Crystal record: Sr2LaSnO (P4/mmm)

This crystal was built from La3SnO (Pm-3m) by replacing 66.7% of the La by Gd in an ordered pattern, then replacing Gd by Sr.

We optimised the atoms and lattice with plane-wave PBEsol in VASP, keeping the symmetry. For comparison we relaxed it with the hybrid HSE06 (our DFT code), the machine-learned potential SevenNet-0 and r2SCAN (our DFT code).

Computing times, on virtual CPUs of a shared AMD EPYC server
Method | k-points | One run
PBEsol (VASP) | 8×8×7 | not given
r2SCAN-L (VASP) | 8×8×7 | not given
OFR2 (VASP) | 8×8×7 | not given
r2SCAN (our DFT code) | 8×8×7 | 18 s on 1 CPU
HSE06 (our DFT code) | 7×7×6 | 50 s on 12 CPUs
HSE06 (VASP) | 6×6×6 | not given
SevenNet-0 | n/a | under 1 s on 1 CPU
One run is the wall time to compute the 5-atom cell from scratch, at fixed geometry with those k-points, plus any analysis of its bands, orbitals and charges, which differs between methods. HSE06 (VASP) takes its exact exchange from every second k-point along each axis.

HSE06 tends to make a metal's bands too wide and its moments too large, so a GGA is often nearer to measurement. The density of states is a broadened average over interpolated bands, and can be 20% or more from the value at the Fermi level itself.

Property | PBEsol | HSE06 | SevenNet-0 | r2SCAN
Formation energy (eV/atom) | −1.532 | −1.495 | −1.563 | −1.621
Volume per atom (Å³) | 25.71 | 26.53 | 27.12 | 26.62
Bulk modulus (GPa) | n/a | n/a | 51 | 57
Density of states at E_F (states/eV per atom) | 0.48 | 0.43 | n/a | 0.49
Shear modulus (GPa) | n/a | n/a | 21 | 38
Debye temperature from elasticity (K) | n/a | n/a | 218 | 288
Highest phonon at Γ (cm⁻¹) | n/a | n/a | 236 | 313

It has no band gap in PBEsol, and the states at the Fermi level are mainly La d and Sr d. It has none in HSE06 either.

At 0 K, r2SCAN finds no imaginary vibration at the zone centre.

{"space_group": "P4/mmm (No. 123)", "abc_angstrom": [5.064, 5.064, 5.014], "angles": [90, 90, 90], "sites": [["O", "1d", 0.5, 0.5, 0.5], ["Sn", "1a", 0, 0, 0], ["Sr", "2e", 0, 0.5, 0.5], ["La", "1c", 0.5, 0.5, 0]]}